Relaxed structures from a DFT study of Cu on Pb's site in Pb2ZrTiO6 (R3m)

They can include metastable forms and reference structures, such as a clean host or a free molecule. Learned potentials proposed many of the starting structures, and made any amorphous part.

A periodic cell (CuO36Pb11Ti6Zr6, charge -1), relaxed in r2SCAN:
60
Lattice="5.7339 -6.621 -4.7477 -2.867 8.2762 -4.7477 5.7339 6.621 4.7477" pbc="T T T"
O 4.127 2.717 -7.416
Ti 2.905 1.725 -6.25
O 4.328 5.652 -5.354
O 5.662 -1.674 -5.286
O 4.31 0.896 -5.286
O 7.137 5.757 -5.334
O 1.401 5.851 -5.289
O 2.671 3.231 -5.145
Pb 0.091 3.368 -4.862
Pb 5.827 3.363 -4.861
Cu -1.752 7.663 -4.241
Zr 5.676 0.017 -3.904
Zr 2.945 4.975 -3.907
Zr 8.631 4.999 -3.921
O 7.13 -0.987 -2.864
O 5.912 1.746 -2.884
O 0.196 1.782 -2.886
O 7.089 4.158 -2.854
O 1.312 4.269 -2.851
O 2.896 6.739 -2.89
O 8.616 6.776 -2.926
O 1.411 8.983 -2.853
O 4.125 9.205 -2.892
O 4.113 -0.759 -2.838
O 4.34 3.981 -2.841
O 7.044 8.976 -2.626
Pb 5.927 -3.22 -2.539
Pb 2.738 1.677 -2.477
Pb 8.465 1.781 -2.491
Pb 0.267 6.504 -2.457
Pb 5.917 6.739 -2.467
Ti 2.894 -1.72 -1.581
Ti 8.668 -1.617 -1.506
Ti -0.038 3.276 -1.505
Ti 5.684 3.331 -1.505
Ti 2.907 8.298 -1.52
O 4.343 12.155 -0.666
O 2.596 -0.032 -0.556
O 4.354 2.347 -0.556
O 10.07 2.428 -0.56
O 7.182 2.523 -0.568
O 1.498 2.641 -0.568
O 1.514 7.329 -0.555
O 4.376 7.544 -0.597
O 8.414 -0.042 -0.503
O 5.637 4.918 -0.514
O 7.239 7.247 -0.536
O 2.699 9.872 -0.516
Pb 5.807 0.099 -0.077
Pb 2.796 4.96 -0.07
Pb 8.517 5.034 -0.127
Zr 8.72 1.634 0.841
Zr 2.829 1.642 0.856
Zr 5.69 6.632 0.891
O 2.875 3.429 1.823
O 8.66 3.421 1.828
O 7.141 5.604 1.849
O 4.111 5.839 1.898
O 4.324 10.64 1.889
Pb 5.832 3.312 2.215

A periodic cell (CuO36Pb11Ti6Zr6, charge +1), relaxed in r2SCAN:
60
Lattice="5.7339 -6.621 -4.7477 -2.867 8.2762 -4.7477 5.7339 6.621 4.7477" pbc="T T T"
O 4.144 2.362 -7.792
Ti 2.84 1.679 -6.288
O 3.017 3.311 -5.377
O 5.847 -1.622 -5.323
O 4.359 0.889 -5.338
O 7.055 5.696 -5.281
O 1.335 5.787 -5.257
O 4.238 5.864 -5.324
Pb 5.627 3.267 -4.862
Cu -1.694 7.574 -4.231
Zr 5.639 0.018 -3.909
Zr 8.523 4.902 -3.899
Zr 2.904 5.003 -3.928
O 8.657 6.775 -2.99
O 7.193 -0.891 -2.889
O 5.863 1.734 -2.867
O 4.385 4.014 -2.893
O 1.414 4.069 -2.904
O 4.234 8.959 -2.924
O 4.173 -0.876 -2.805
O 7.146 4.074 -2.75
O 2.835 6.672 -2.8
O 1.491 9.05 -2.822
O 7.087 8.999 -2.64
Pb 5.94 -3.221 -2.536
Pb 8.357 1.661 -2.47
Pb 2.627 1.819 -2.507
Pb 5.689 6.835 -2.501
Pb 0.277 6.513 -2.397
Ti 2.949 -1.712 -1.643
Ti 8.648 -1.621 -1.471
Ti -0.073 3.284 -1.491
Ti 5.676 3.342 -1.511
Ti 2.88 8.347 -1.531
O 4.305 2.404 -0.566
O 1.483 2.626 -0.577
O 4.383 7.512 -0.582
O 2.997 9.978 -0.573
O 2.569 -0.044 -0.503
O 8.493 0.017 -0.547
O 7.124 2.455 -0.519
O 10.037 2.585 -0.464
O 5.751 4.922 -0.513
O 7.283 7.318 -0.54
O 1.52 7.462 -0.506
O 4.17 12.643 -0.484
Pb 8.345 5.044 -0.213
Pb 5.88 0.103 -0.107
Pb 2.703 4.994 -0.101
Pb 5.681 9.985 -0.054
Zr 2.919 1.7 0.819
Zr 8.714 1.66 0.864
Zr 5.639 6.642 0.896
O 7.179 5.656 1.806
O 2.69 3.35 1.927
O 4.198 5.666 1.912
O 5.817 8.387 1.905
O 4.405 10.75 1.873
O 8.417 3.341 2.035
Pb 5.768 3.509 2.221

A periodic cell (CuO36Pb11Ti6Zr6, charge -3), relaxed in r2SCAN:
60
Lattice="5.7339 -6.621 -4.7477 -2.867 8.2762 -4.7477 5.7339 6.621 4.7477" pbc="T T T"
O 4.195 2.48 -7.278
Ti 2.883 1.669 -6.188
O 5.609 -1.565 -5.387
O 4.335 5.62 -5.356
O 7.059 5.634 -5.352
O 1.553 5.81 -5.367
O 2.647 3.231 -5.073
O 4.142 0.831 -5.033
Pb 2.991 -1.567 -4.902
Pb 0.109 3.308 -4.926
Pb 5.887 3.469 -4.918
Zr 8.655 5.288 -4.019
Zr 5.83 0.029 -3.938
Zr 2.937 4.966 -3.914
O 1.433 9.121 -2.956
O 7.181 -1.054 -2.863
O 4.319 -0.951 -2.917
O 7.098 4.071 -2.909
O 1.224 4.316 -2.884
O 2.753 6.744 -2.88
O 4.19 9.096 -2.862
O 5.681 1.675 -2.766
O 4.345 4.053 -2.818
Pb 3.191 1.606 -2.63
Pb 8.647 2.12 -2.625
O 8.483 6.632 -2.556
O 7.071 8.99 -2.603
Pb 5.74 -3.159 -2.516
Pb 0.255 6.56 -2.54
Pb 5.92 6.736 -2.336
Ti 2.892 -1.752 -1.608
Ti 0.001 3.353 -1.572
Ti 8.583 -1.582 -1.544
Ti 5.783 3.354 -1.482
Ti 2.969 8.299 -1.524
O 3.103 -0.035 -0.635
O 9.996 2.582 -0.597
O 1.419 2.684 -0.565
O 1.403 7.469 -0.602
O 2.753 9.927 -0.579
O 8.485 -0.102 -0.499
O 4.322 2.523 -0.537
O 7.183 2.521 -0.549
O 5.681 4.962 -0.488
O 4.266 7.497 -0.499
O 4.515 12.322 -0.492
O 7.053 7.394 -0.415
Pb 5.599 0.071 -0.106
Pb 3 4.745 -0.099
Zr 2.529 1.439 0.73
Zr 8.73 1.586 0.805
Zr 5.774 6.619 1.078
O 2.913 3.27 1.755
O 4.197 10.695 1.842
O 8.731 3.341 1.884
O 4.153 5.655 1.876
O 7.354 5.711 1.893
O 5.714 8.481 1.868
Pb 5.358 3.031 2.042
Cu 5.816 6.607 4.422

A periodic cell (CuO36Pb11Ti6Zr6, charge -2, atomic moments summing to 0.9 μB), relaxed in r2SCAN:
60
Lattice="5.7339 -6.621 -4.7477 -2.867 8.2762 -4.7477 5.7339 6.621 4.7477" pbc="T T T"
O 4.114 2.74 -7.412
Ti 2.907 1.727 -6.251
O 5.621 -1.673 -5.271
O 4.323 0.897 -5.309
O 4.316 5.645 -5.337
O 1.431 5.823 -5.314
O 7.132 5.756 -5.321
O 2.659 3.213 -5.114
Pb 0.091 3.377 -4.872
Pb 5.847 3.38 -4.856
Cu -1.754 7.7 -4.198
Zr 5.697 0.032 -3.911
Zr 2.931 4.969 -3.915
Zr 8.633 4.997 -3.939
O 7.112 -0.99 -2.852
O 4.118 -0.725 -2.855
O 0.176 1.778 -2.891
O 5.884 1.762 -2.88
O 7.047 4.206 -2.852
O 2.885 6.743 -2.894
O 8.606 6.776 -2.923
O 4.095 9.228 -2.885
O 4.304 3.987 -2.818
O 1.274 4.283 -2.849
O 1.389 8.978 -2.829
O 7.041 8.975 -2.62
Pb 5.907 -3.204 -2.539
Pb 2.763 1.655 -2.472
Pb 8.541 1.749 -2.47
Pb 0.273 6.534 -2.462
Pb 5.946 6.697 -2.473
Ti 2.898 -1.715 -1.608
Ti 8.671 -1.642 -1.536
Ti -0.021 3.289 -1.518
Ti 5.698 3.32 -1.516
Ti 2.922 8.293 -1.534
O 10.066 2.411 -0.564
O 7.182 2.535 -0.568
O 1.509 2.65 -0.575
O 1.517 7.303 -0.552
O 4.381 7.548 -0.6
O 4.343 12.13 -0.64
O 2.588 -0.023 -0.528
O 8.394 -0.026 -0.506
O 4.356 2.331 -0.547
O 5.602 4.918 -0.503
O 7.249 7.221 -0.544
O 2.682 9.866 -0.498
Pb 5.827 0.077 -0.102
Pb 2.83 4.97 -0.077
Pb 8.572 5.019 -0.127
Zr 2.837 1.647 0.849
Zr 8.732 1.613 0.821
Zr 5.709 6.623 0.88
O 2.879 3.442 1.821
O 8.633 3.407 1.81
O 7.144 5.611 1.862
O 4.096 5.895 1.888
O 4.289 10.622 1.904
Pb 5.9 3.286 2.203

A periodic cell (CuO36Pb11Ti6Zr6, atomic moments summing to 0.9 μB), relaxed in r2SCAN:
60
Lattice="5.7339 -6.621 -4.7477 -2.867 8.2762 -4.7477 5.7339 6.621 4.7477" pbc="T T T"
O 4.146 2.435 -7.709
Ti 2.855 1.674 -6.295
O 5.835 -1.626 -5.328
O 4.348 0.886 -5.315
O 2.975 3.311 -5.346
O 7.058 5.707 -5.278
O 1.337 5.782 -5.264
O 4.24 5.846 -5.332
Pb 5.646 3.27 -4.851
Cu -1.723 7.601 -4.264
Zr 5.649 -0.001 -3.907
Zr 8.532 4.947 -3.893
Zr 2.905 4.992 -3.92
O 7.203 -0.88 -2.888
O 5.842 1.726 -2.866
O 4.394 4.029 -2.887
O 1.393 4.097 -2.898
O 8.614 6.738 -2.906
O 4.226 8.981 -2.922
O 4.168 -0.886 -2.835
O 7.144 4.036 -2.789
O 2.828 6.683 -2.822
O 1.486 9.041 -2.829
O 7.085 9.006 -2.646
Pb 5.95 -3.299 -2.525
Pb 2.639 1.745 -2.482
Pb 8.345 1.687 -2.484
Pb 5.736 6.843 -2.491
Pb 0.263 6.526 -2.408
Ti 2.942 -1.691 -1.619
Ti 8.642 -1.619 -1.479
Ti -0.07 3.284 -1.502
Ti 5.673 3.343 -1.507
Ti 2.879 8.343 -1.523
O 2.659 -0.008 -0.561
O 4.304 2.443 -0.554
O 1.48 2.619 -0.58
O 4.373 7.505 -0.585
O 2.959 9.954 -0.563
O 8.488 0.008 -0.546
O 7.125 2.449 -0.531
O 10.037 2.57 -0.484
O 5.767 4.934 -0.525
O 7.264 7.342 -0.517
O 1.504 7.463 -0.513
O 4.194 12.557 -0.528
Pb 8.365 5.069 -0.202
Pb 5.862 0.095 -0.093
Pb 2.709 4.959 -0.086
Pb 5.688 10.016 -0.059
Zr 2.898 1.668 0.83
Zr 8.706 1.668 0.856
Zr 5.637 6.649 0.887
O 7.179 5.677 1.81
O 2.7 3.375 1.895
O 4.2 5.673 1.912
O 5.821 8.389 1.903
O 4.401 10.737 1.868
O 8.436 3.362 1.982
Pb 5.813 3.498 2.254

A periodic cell (CuO36Pb11Ti6Zr6, charge -1), relaxed in r2SCAN:
60
Lattice="5.7339 -6.621 -4.7477 -2.867 8.2762 -4.7477 5.7339 6.621 4.7477" pbc="T T T"
O 4.342 2.283 -7.642
O 1.629 2.535 -7.644
Ti 2.831 1.65 -6.242
O 5.747 -1.63 -5.359
O 4.254 0.746 -5.337
O 3.039 3.328 -5.338
O 7.125 5.745 -5.323
O 1.397 5.759 -5.283
O 4.278 5.909 -5.265
Pb 5.62 3.315 -4.816
Pb 3.01 8.144 -4.754
Zr 5.714 -0.023 -3.918
Zr 2.8 4.873 -3.866
Zr 8.537 4.992 -3.898
O 4.283 -1.153 -2.968
O 7.246 -0.849 -2.88
O 5.506 1.742 -2.862
O 7.13 3.956 -2.877
O 4.46 4.247 -2.877
O 2.847 6.662 -2.854
O 8.537 6.716 -2.855
O 4.309 8.91 -2.869
O 1.569 9.068 -2.9
O 1.327 4.002 -2.848
Pb 5.815 -3.274 -2.502
Pb 8.682 1.788 -2.464
Pb 5.565 6.591 -2.474
Pb -0.089 6.682 -2.491
Cu 4.008 1.124 -1.833
Ti 2.874 -1.672 -1.537
Ti 8.609 -1.646 -1.521
Ti 0.074 3.303 -1.502
Ti 5.727 3.364 -1.484
Ti 2.819 8.298 -1.509
O 2.914 0.04 -0.661
O 8.666 0.014 -0.595
O 9.915 2.624 -0.567
O 5.822 5.027 -0.598
O 1.373 7.535 -0.552
O 2.982 9.922 -0.579
O 7.081 2.448 -0.532
O 4.232 7.372 -0.546
O 7.121 7.585 -0.537
O 4.293 12.488 -0.532
O 1.245 2.457 -0.374
O 4.268 2.754 -0.423
Pb 0.079 0.054 -0.055
Pb 8.667 4.909 -0.115
Pb 2.923 5.018 -0.071
Pb 5.619 9.959 -0.056
Zr 2.904 1.683 0.822
Zr 8.631 1.648 0.863
Zr 5.805 6.666 0.878
O 4.276 5.61 1.825
O 4.345 10.748 1.842
O 8.45 3.337 1.934
O 2.721 3.363 1.943
O 7.229 5.676 1.869
O 5.528 8.363 1.931
Pb 5.785 3.438 2.231

A periodic cell (CuO36Pb11Ti6Zr6, charge +1), relaxed in r2SCAN:
60
Lattice="5.7339 -6.621 -4.7477 -2.867 8.2762 -4.7477 5.7339 6.621 4.7477" pbc="T T T"
O 4.302 2.371 -7.634
Ti 2.816 1.637 -6.252
O 4.307 0.836 -5.362
O 7.203 5.837 -5.352
O 5.536 -1.658 -5.258
O 2.958 3.326 -5.321
O 4.358 5.765 -5.305
O 1.473 5.855 -5.31
Pb 2.881 -1.541 -4.869
Pb 5.443 3.328 -4.884
Pb 3.047 8.18 -4.701
Zr 5.834 -0.033 -4.037
Zr 8.469 4.96 -3.908
Zr 2.767 4.902 -3.832
O 3.063 -3.136 -2.871
O 7.214 -0.927 -2.86
O 4.416 4.194 -2.895
O 2.99 6.703 -2.858
O 8.65 6.708 -2.867
O 1.593 9.077 -2.886
O 7.316 9.109 -2.879
O 4.145 -0.602 -2.835
O 5.46 1.682 -2.828
O 7.072 3.97 -2.836
O 1.269 4.155 -2.774
O 4.326 9.009 -2.823
Pb -0.276 6.562 -2.598
Pb 8.741 1.74 -2.47
Pb 5.507 6.684 -2.485
Pb 5.696 -3.315 -2.447
Cu 4.047 0.97 -1.869
Ti 2.815 -1.725 -1.534
Ti 8.568 -1.619 -1.524
Ti 0.075 3.283 -1.481
Ti 5.768 3.386 -1.538
Ti 2.814 8.344 -1.516
O 2.919 0.092 -0.697
O 4.23 2.391 -0.713
O 9.984 2.458 -0.596
O 2.965 9.953 -0.562
O 8.585 -0.011 -0.523
O 7.099 2.5 -0.5
O 5.595 4.908 -0.49
O 7.208 7.402 -0.536
O 1.486 7.485 -0.495
O 4.314 7.453 -0.544
O 4.387 12.454 -0.457
O 1.288 2.545 -0.355
Pb 11.41 0.06 -0.067
Pb 2.984 5.043 -0.095
Pb 5.549 9.945 -0.045
Zr 2.851 1.667 0.829
Zr 8.607 1.723 0.849
Zr 5.8 6.68 0.902
O 3.042 3.409 1.835
O 7.172 5.594 1.894
O 4.207 5.804 1.865
O 5.617 8.411 1.913
O 4.301 10.748 1.853
Pb 5.571 3.419 2.213

A periodic cell (CuO36Pb11Ti6Zr6, charge -3), relaxed in r2SCAN:
60
Lattice="5.7339 -6.621 -4.7477 -2.867 8.2762 -4.7477 5.7339 6.621 4.7477" pbc="T T T"
O 2.999 0.164 -7.686
O 4.222 2.525 -7.66
Ti 2.899 1.667 -6.326
O 4.382 0.92 -5.375
O 2.91 3.363 -5.428
O 7.167 5.814 -5.351
O 5.554 -1.633 -5.253
O 4.311 5.81 -5.296
O 1.425 5.731 -5.227
Pb 5.755 3.305 -4.776
Pb 2.842 8.082 -4.749
Zr 8.567 5.04 -3.917
Zr 5.624 0.05 -3.834
Zr 2.823 4.748 -3.836
O 7.241 -0.874 -2.909
Cu 2.692 1.571 -2.947
O 5.869 1.812 -2.872
O 2.872 6.611 -2.903
O 1.447 8.945 -2.861
O 4.193 8.983 -2.851
O 7.294 9.059 -2.946
O 4.251 -0.977 -2.757
O 1.192 4.181 -2.808
O 4.448 4.154 -2.823
O 7.08 4.214 -2.842
Pb 5.867 -3.354 -2.528
Pb 8.707 1.725 -2.504
Pb 0.049 6.705 -2.48
Pb 5.64 6.522 -2.441
Ti 2.924 -1.687 -1.487
Ti 8.569 -1.65 -1.546
Ti 5.748 3.314 -1.478
Ti -0.002 3.356 -1.472
Ti 2.84 8.301 -1.499
O 7.15 7.431 -0.754
O 8.576 0.011 -0.616
O 1.453 7.345 -0.563
O 4.275 7.4 -0.552
O 4.353 12.21 -0.566
O 7.215 2.588 -0.514
O 9.944 2.556 -0.531
O 5.755 5.008 -0.531
O 2.793 9.825 -0.458
O 2.794 -0.161 -0.407
O 1.269 2.506 -0.425
O 4.431 2.526 -0.428
Pb 0.1 0.123 -0.1
Pb 8.681 4.777 -0.083
Pb 5.609 10.08 -0.058
Pb 3 5.203 -0.045
Zr 2.916 1.699 0.698
Zr 8.575 1.598 0.865
Zr 6.027 6.796 0.897
O 4.318 5.72 1.829
O 8.643 3.326 1.897
O 2.849 3.386 1.884
O 4.268 10.702 1.882
O 7.159 5.514 1.97
O 5.485 8.407 1.967
Pb 5.694 3.593 2.145

A periodic cell (CuO36Pb11Ti6Zr6, atomic moments summing to 1 μB), relaxed in r2SCAN:
60
Lattice="5.7339 -6.621 -4.7477 -2.867 8.2762 -4.7477 5.7339 6.621 4.7477" pbc="T T T"
O 4.329 2.352 -7.633
O 1.63 2.536 -7.632
Ti 2.824 1.622 -6.253
O 4.301 0.806 -5.358
O 5.596 -1.67 -5.268
O 3.001 3.328 -5.336
O 1.424 5.788 -5.289
O 4.313 5.826 -5.303
O 7.158 5.766 -5.335
Pb 2.941 -1.607 -4.829
Pb 5.532 3.312 -4.845
Pb 3.06 8.166 -4.73
Zr 5.816 -0.027 -3.982
Zr 2.779 4.873 -3.857
Zr 8.505 4.991 -3.892
O 7.266 -0.872 -2.874
O 4.175 -0.723 -2.852
O 5.536 1.723 -2.875
O 4.451 4.23 -2.905
O 2.972 6.679 -2.887
O 8.633 6.725 -2.861
O 1.578 9.046 -2.887
O 7.108 3.98 -2.828
O 1.297 4.092 -2.786
O 4.315 8.989 -2.82
Pb 5.772 -3.36 -2.472
Pb 8.702 1.793 -2.471
Pb 5.489 6.584 -2.495
Pb -0.171 6.68 -2.532
Cu 4.014 0.978 -1.899
Ti 2.851 -1.717 -1.516
Ti 8.583 -1.631 -1.517
Ti 0.061 3.295 -1.489
Ti 5.767 3.349 -1.519
Ti 2.827 8.332 -1.513
O 4.231 2.48 -0.659
O 2.867 0.021 -0.627
O 9.943 2.512 -0.599
O 1.425 7.454 -0.578
O 8.596 -0.012 -0.533
O 7.093 2.469 -0.506
O 5.658 4.934 -0.531
O 4.268 7.38 -0.544
O 7.185 7.467 -0.529
O 2.954 9.894 -0.521
O 4.329 12.398 -0.533
O 1.234 2.465 -0.358
Pb 0.06 0.114 -0.079
Pb 2.983 5.031 -0.082
Pb 5.563 9.966 -0.036
Zr 2.907 1.676 0.819
Zr 8.629 1.681 0.862
Zr 5.803 6.681 0.88
O 2.887 3.389 1.873
O 8.715 3.445 1.874
O 7.17 5.603 1.887
O 4.268 5.681 1.861
O 5.582 8.384 1.916
O 4.316 10.729 1.851
Pb 5.662 3.524 2.228

A periodic cell (CuO36Pb11Ti6Zr6, charge -1), relaxed in r2SCAN:
60
Lattice="5.7339 -6.621 -4.7477 -2.867 8.2762 -4.7477 5.7339 6.621 4.7477" pbc="T T T"
O 3.039 0.079 -7.639
O 4.178 2.539 -7.621
Ti 2.895 1.624 -6.242
O 1.538 5.822 -5.354
O 5.624 -1.716 -5.283
O 4.383 0.913 -5.3
O 2.754 3.279 -5.345
O 4.411 5.643 -5.271
O 7.258 5.86 -5.337
Pb 2.957 -1.746 -4.801
Pb 5.734 3.25 -4.797
Zr 2.842 4.9 -3.911
Zr 8.611 4.942 -3.885
Zr 5.704 -0.003 -3.844
O 1.137 4.276 -2.967
O 7.196 -1.001 -2.851
O 5.961 1.746 -2.862
O 4.277 3.877 -2.854
O 6.976 4.248 -2.889
O 2.952 6.649 -2.884
O 7.216 8.884 -2.874
O 4.157 9.109 -2.869
O 4.199 -0.863 -2.834
O 1.441 8.899 -2.817
Pb 5.698 -3.32 -2.495
Pb 8.756 1.596 -2.487
Pb 0.032 6.622 -2.487
Pb 5.768 6.524 -2.438
Cu 3.035 2.88 -1.791
Ti 8.607 -1.719 -1.51
Ti 2.895 -1.617 -1.5
Ti 5.829 3.233 -1.482
Ti 0.028 3.28 -1.537
Ti 2.873 8.248 -1.514
O 8.523 -0.05 -0.575
O 1.533 2.493 -0.644
O 7.341 2.6 -0.579
O 5.65 4.918 -0.557
O 7.24 7.295 -0.597
O 4.326 7.437 -0.564
O 4.415 12.203 -0.558
O 10.172 2.325 -0.539
O 1.518 7.288 -0.537
O 2.772 9.858 -0.529
O 2.812 -0.166 -0.384
O 4.57 2.284 -0.418
Pb 5.704 -0.06 -0.064
Pb 0.061 -0.004 -0.052
Pb 5.706 9.962 -0.102
Pb 2.929 5.165 -0.017
Zr 2.903 1.642 0.839
Zr 8.625 1.569 0.862
Zr 5.861 6.629 0.879
O 8.776 3.328 1.849
O 5.751 8.378 1.833
O 3.021 3.386 1.873
O 7.193 5.545 1.938
O 4.211 5.847 1.863
O 4.237 10.552 1.943
Pb 5.769 3.334 2.271

A periodic cell (CuO36Pb11Ti6Zr6, charge -3), relaxed in r2SCAN:
60
Lattice="5.7339 -6.621 -4.7477 -2.867 8.2762 -4.7477 5.7339 6.621 4.7477" pbc="T T T"
O 4.291 2.471 -7.582
O 1.586 2.524 -7.545
Ti 2.88 1.644 -6.282
O 5.946 -1.544 -5.316
O 4.413 0.929 -5.276
O 3.06 3.379 -5.329
O 1.492 5.848 -5.261
O 7.222 5.853 -5.275
O 4.371 5.935 -5.193
Pb 5.631 3.183 -4.833
Pb 2.767 8.15 -4.769
Zr 5.665 -0.02 -3.874
Zr 2.841 4.892 -3.909
Zr 8.591 4.996 -3.91
O 7.352 -0.812 -2.861
O 1.382 4.044 -2.879
O 7.211 4.043 -2.85
O 4.296 8.995 -2.884
O 3.066 -3.32 -2.763
O 4.316 -0.957 -2.819
O 5.771 1.768 -2.788
O 4.469 4.2 -2.81
O -1.272 4.366 -2.808
O 2.854 6.68 -2.827
O 1.582 9.082 -2.814
O 8.646 6.702 -2.709
Pb 5.54 -3.451 -2.611
Pb 8.465 1.613 -2.62
Pb -0.109 6.439 -2.506
Pb 5.589 6.547 -2.441
Cu 1.696 1.163 -1.676
Ti 0.06 3.143 -1.661
Ti 2.888 -1.618 -1.578
Ti 8.548 -1.68 -1.531
Ti 5.684 3.304 -1.513
Ti 2.875 8.29 -1.491
O 2.998 0.056 -0.588
O 8.757 0.056 -0.599
O 5.946 5.054 -0.607
O 4.369 7.417 -0.641
O 10.203 2.495 -0.48
O 7.279 2.618 -0.501
O 7.247 7.577 -0.459
O 3.07 9.944 -0.507
O 4.37 12.519 -0.526
O 1.594 2.762 -0.359
O 1.551 7.598 -0.386
O 4.489 2.638 -0.321
Pb 8.405 4.863 -0.281
Pb 5.562 9.983 -0.253
Pb 11.234 -0.082 -0.206
Pb 2.675 4.905 -0.18
Zr 8.585 1.642 0.828
Zr 2.884 1.658 0.88
Zr 5.867 6.784 0.965
O 5.126 8.62 1.564
O 7.324 5.431 1.726
O 2.989 3.417 2.006
O 4.46 5.736 1.968
Pb 5.595 3.523 2.121

A periodic cell (CuO78Pb25Ti13Zr13, charge -1), relaxed in r2SCAN:
130
Lattice="11.4679 -3.3105 4.7477 8.6009 1.6552 -9.4954 2.867 8.2762 9.4954" pbc="T T T"
O 10.007 2.347 -7.608
Ti 8.603 1.633 -6.213
O 10.008 0.73 -5.339
O 15.744 0.761 -5.305
O 7.126 0.875 -5.313
O 12.87 0.914 -5.296
O 8.693 3.299 -5.298
Pb 11.442 3.333 -4.774
Zr 11.454 -0.019 -3.892
Zr 17.215 -0.017 -3.855
Zr 8.596 4.896 -3.825
O 15.72 -0.934 -2.851
O 13.006 -0.827 -2.876
O 18.78 -0.808 -2.86
O 17.135 1.736 -2.862
O 12.893 3.93 -2.897
O 11.264 1.739 -2.849
O 5.608 1.751 -2.822
O 7.063 4.08 -2.821
O 10.231 4.247 -2.842
Pb 11.426 6.633 -2.459
Pb 14.367 1.692 -2.432
Cu 9.716 1.132 -1.84
Ti 14.352 -1.663 -1.492
Ti 5.799 3.278 -1.471
Ti 17.225 3.31 -1.494
Ti 11.47 3.358 -1.473
O 2.955 0.012 -0.583
O 8.651 0.03 -0.646
O 14.375 -0.014 -0.555
O 12.87 2.421 -0.584
O 18.619 2.418 -0.554
O 15.744 2.521 -0.571
O 4.218 2.57 -0.576
O 11.642 5.015 -0.591
O 17.283 4.959 -0.57
O 10.015 7.367 -0.58
O 12.901 7.537 -0.528
O 7.026 2.49 -0.376
O 10.045 2.73 -0.406
Pb 11.599 -0.101 0.019
Pb 5.779 0.011 -0.035
Pb 17.177 0 0.009
Pb 8.603 4.939 -0.027
Pb 14.339 5.008 -0.037
Zr 8.622 1.66 0.832
Zr 2.885 1.648 0.881
Zr 14.332 1.679 0.88
Zr 11.474 6.637 0.88
Zr 17.219 6.612 0.887
O 11.423 -1.59 1.898
O 7.173 0.642 1.862
O 12.857 0.712 1.896
O 4.463 0.845 1.864
O 10.146 0.786 1.852
O 15.857 0.832 1.858
O 2.823 3.387 1.895
O 8.508 3.367 1.943
O 14.265 3.418 1.891
O 20.017 3.384 1.866
O 9.998 5.634 1.85
O 15.716 5.687 1.863
O 7.286 5.777 1.88
O 13.022 5.81 1.885
O 18.759 5.772 1.888
O 11.374 8.372 1.891
Pb 8.63 -1.605 2.308
Pb 14.42 -1.619 2.316
Pb 5.785 3.288 2.292
Pb 11.444 3.326 2.31
Pb 17.216 3.262 2.327
Pb 8.588 8.272 2.333
Pb 14.359 8.276 2.293
Ti 5.752 -0.01 3.25
Ti 11.476 -0.004 3.259
Ti 8.6 4.957 3.26
Ti 14.347 4.958 3.25
Ti 20.063 4.965 3.259
O 14.441 6.637 4.147
O 12.846 -0.883 4.217
O 9.993 -0.788 4.175
O 5.859 1.657 4.152
O 11.501 1.654 4.163
O 17.194 1.674 4.18
O 4.264 4.06 4.208
O 10.018 4.107 4.197
O 15.75 4.111 4.193
O 7.143 4.213 4.213
O 12.876 4.213 4.203
O 18.616 4.159 4.183
O 8.651 6.635 4.157
O 20.129 6.596 4.201
Pb 11.497 -3.29 4.731
Pb 8.602 1.636 4.714
Pb 14.403 1.61 4.72
Pb 5.791 6.626 4.74
Pb 11.47 6.555 4.699
Pb 17.198 6.615 4.725
Zr 5.74 3.305 5.632
Zr 11.485 3.274 5.638
Zr 17.2 3.3 5.638
Zr 8.673 8.296 5.661
O 12.904 7.14 6.54
O 9.986 2.338 6.626
O 13.018 2.442 6.635
O 15.719 2.363 6.641
O 7.289 2.459 6.626
O 17.167 5.062 6.632
O 7.145 7.329 6.606
O 10.141 7.323 6.6
O 4.431 7.424 6.627
O 5.68 5.037 6.657
O 11.393 4.988 6.681
Pb 11.485 -0.009 7.088
Pb 8.623 4.995 7.055
Pb 14.307 4.984 7.06
Ti 14.341 1.639 8.017
Ti 5.741 6.624 8.004
Ti 11.468 6.604 7.977
O 12.873 0.847 8.939
O 14.368 3.287 8.948
O 7.157 5.74 8.929
O 18.614 5.745 8.948
O 12.89 5.76 8.939
O 15.741 5.839 8.933
O 10.024 5.864 8.957
Pb 11.476 3.252 9.475
Zr 14.345 4.93 10.385
O 12.856 4.012 11.386
O 8.521 6.701 11.394
